Relaxed structures: WTiMoS6

A uniaxial stress strained a sheet of WTiMoS6 in its plane, at right angles to a shortest lattice vector. Positive strain is tensile. The atoms and the rest of the lattice relaxed, so that the only stress is the imposed one.

A sheet of WTiMoS6, relaxed in PBE (Quantum ESPRESSO):
9
Lattice="0 3.226 0 -8.4329 -1.613 0 0 0 16.1959" pbc="T T F"
S -3.718 0 6.502
S -6.527 1.613 6.594
S -0.983 1.613 6.558
W -5.49 0 8.1
Ti -0.095 0 8.1
Mo -2.881 1.613 8.1
S -6.527 1.613 9.607
S -0.983 1.613 9.642
S -3.718 0 9.698

A sheet of WTiMoS6, -1% uniaxial strain in its plane, at right angles to a shortest lattice vector, relaxed in PBE (Quantum ESPRESSO):
9
Lattice="0 3.2338 0 -8.3485 -1.6169 0 0 0 16.1959" pbc="T T F"
S -3.679 0 6.499
S -6.464 1.617 6.591
S -0.968 1.617 6.553
W -5.44 0 8.1
Ti -0.098 0 8.1
Mo -2.852 1.617 8.1
S -6.464 1.617 9.609
S -0.968 1.617 9.647
S -3.679 0 9.701

A sheet of WTiMoS6, -0.5% uniaxial strain in its plane, at right angles to a shortest lattice vector, relaxed in PBE (Quantum ESPRESSO):
9
Lattice="0 3.2297 0 -8.3907 -1.6149 0 0 0 16.1959" pbc="T T F"
S -3.699 0 6.501
S -6.495 1.615 6.592
S -0.975 1.615 6.556
W -5.465 0 8.1
Ti -0.097 0 8.1
Mo -2.866 1.615 8.1
S -6.495 1.615 9.608
S -0.975 1.615 9.644
S -3.699 0 9.7

A sheet of WTiMoS6, +0.5% uniaxial strain in its plane, at right angles to a shortest lattice vector, relaxed in PBE (Quantum ESPRESSO):
9
Lattice="0 3.2223 0 -8.475 -1.6112 0 0 0 16.1959" pbc="T T F"
S -3.738 0 6.504
S -6.558 1.611 6.595
S -0.99 1.611 6.561
W -5.515 0 8.1
Ti -0.093 0 8.1
Mo -2.895 1.611 8.1
S -6.558 1.611 9.605
S -0.99 1.611 9.64
S -3.738 0 9.697

A sheet of WTiMoS6, +1% uniaxial strain in its plane, at right angles to a shortest lattice vector, relaxed in PBE (Quantum ESPRESSO):
9
Lattice="0 3.2187 0 -8.5172 -1.6094 0 0 0 16.1959" pbc="T T F"
S -3.758 0 6.506
S -6.588 1.609 6.596
S -0.998 1.609 6.563
W -5.541 0 8.1
Ti -0.092 0 8.1
Mo -2.91 1.609 8.1
S -6.588 1.609 9.604
S -0.998 1.609 9.637
S -3.758 0 9.695

A sheet of WTiMoS6, +1% uniaxial strain in its plane, at right angles to a shortest lattice vector, other dimensions held, relaxed in PBE (Quantum ESPRESSO):
9
Lattice="0 3.2261 0 -8.5172 -1.613 0 0 0 16.1959" pbc="T T F"
S -3.758 0 6.507
S -6.588 1.613 6.597
S -0.998 1.613 6.565
W -5.541 0 8.1
Ti -0.092 0 8.1
Mo -2.91 1.613 8.1
S -6.588 1.613 9.603
S -0.998 1.613 9.636
S -3.758 0 9.693
